Relaxed structures: WVS4

In WVS4, every V atom was replaced by Nb, Sn or Ta. Each began in the structure of WVS4, and the atoms and the lattice relaxed within its symmetry.

WNbS4 (P-6m2), held on the lattice of WVS4, relaxed in PBE+D3(BJ) (GPAW):
{"group": "P-6m2", "cell": {"a": 3.149, "c": 11.856}, "sites": [["Nb", "1b", 0, 0, 0.5], ["S", "2g", 0, 0, 0.1325], ["S", "2i", "2/3", "1/3", 0.3639], ["W", "1e", "2/3", "1/3", 0]]}
